Relaxed structures: Y2CuAgSe4

The Ag and Cu atoms of Y2CuAgSe4 were arranged in different patterns on the sites that they share. All patterns used one cell of 16 atoms with 4 of these sites, and the atoms and the lattice relaxed.

Y2CuAgSe4 (Pm), relaxed in HSE06 (VASP):
{"group": "Pm", "cell": {"a": 6.713, "b": 4.141, "c": 7.154, "beta": 90.61}, "sites": [["Ag", "1a", 0.6085, 0, 0.3208], ["Cu", "1a", 0.3814, 0, 0.6755], ["Se", "1a", 0.223, 0, 0.3464], ["Se", "1a", 0.7559, 0, 0.6773], ["Se", "1b", 0.2507, 0.5, 0.8271], ["Se", "1b", 0.777, 0.5, 0.1506], ["Y", "1a", 0.016, 0, 0.998], ["Y", "1b", 0.9875, 0.5, 0.5043]]}

Y2CuAgSe4 (C2/m), C2/m order with 100% unlike pairs, relaxed in PBEsol (VASP):
{"group": "C2/m", "cell": {"a": 13.047, "b": 8.197, "c": 9.577, "beta": 132.55}, "sites": [["Ag", "4i", 0.2322, 0.5, 0.8331], ["Cu", "4i", 0.2338, 0, 0.8351], ["Se", "4i", 0.0315, 0, 0.8146], ["Se", "4i", 0.0374, 0.5, 0.8384], ["Se", "8j", 0.2066, 0.2379, 0.6613], ["Y", "4g", 0, 0.2458, 0], ["Y", "4i", 0.2432, 0.5, 0.5005]]}

Y2CuAgSe4 (C2/m), C2/m order with 100% unlike pairs, relaxed in r2SCAN (VASP):
{"group": "C2/m", "cell": {"a": 13.285, "b": 8.294, "c": 9.76, "beta": 132.85}, "sites": [["Ag", "4i", 0.2241, 0.5, 0.8271], ["Cu", "4i", 0.2272, 0, 0.831], ["Se", "4i", 0.0319, 0, 0.8202], ["Se", "4i", 0.0368, 0.5, 0.8417], ["Se", "8j", 0.2103, 0.2379, 0.6634], ["Y", "4g", 0, 0.2462, 0], ["Y", "4i", 0.2439, 0.5, 0.5]]}

Y2CuAgSe4 (C2/m), C2/m order with 0% unlike pairs, relaxed in HSE06 (VASP):
{"group": "C2/m", "cell": {"a": 13.437, "b": 8.301, "c": 9.774, "beta": 132.95}, "sites": [["Ag", "4i", 0.1464, 0, 0.6855], ["Cu", "4i", 0.1441, 0.5, 0.6674], ["Se", "4i", 0.0455, 0.5, 0.3357], ["Se", "4i", 0.0555, 0, 0.3335], ["Se", "8j", 0.1998, 0.2421, 0.1622], ["Y", "2a", 0, 0, 0], ["Y", "2b", 0, 0.5, 0], ["Y", "4f", 0.25, 0.25, 0.5]]}

Y2CuAgSe4 (C2/m), C2/m order with 0% unlike pairs, relaxed in PBEsol (VASP):
{"group": "C2/m", "cell": {"a": 13.06, "b": 8.212, "c": 9.562, "beta": 132.44}, "sites": [["Ag", "4i", 0.0224, 0.5, 0.1722], ["Cu", "4i", 0.0121, 0, 0.1588], ["Se", "4i", 0.2089, 0, 0.1707], ["Se", "4i", 0.2222, 0.5, 0.176], ["Se", "8j", 0.0429, 0.2402, 0.3375], ["Y", "2c", 0, 0, 0.5], ["Y", "2d", 0, 0.5, 0.5], ["Y", "4e", 0.25, 0.25, 0]]}

Y2CuAgSe4 (C2/m), C2/m order with 0% unlike pairs, relaxed in r2SCAN (VASP):
{"group": "C2/m", "cell": {"a": 13.32, "b": 8.304, "c": 9.746, "beta": 132.8}, "sites": [["Ag", "4i", 0.0325, 0.5, 0.1791], ["Cu", "4i", 0.0173, 0, 0.1602], ["Se", "4i", 0.2092, 0, 0.1675], ["Se", "4i", 0.2227, 0.5, 0.1708], ["Se", "8j", 0.0389, 0.2406, 0.3352], ["Y", "2c", 0, 0, 0.5], ["Y", "2d", 0, 0.5, 0.5], ["Y", "4e", 0.25, 0.25, 0]]}
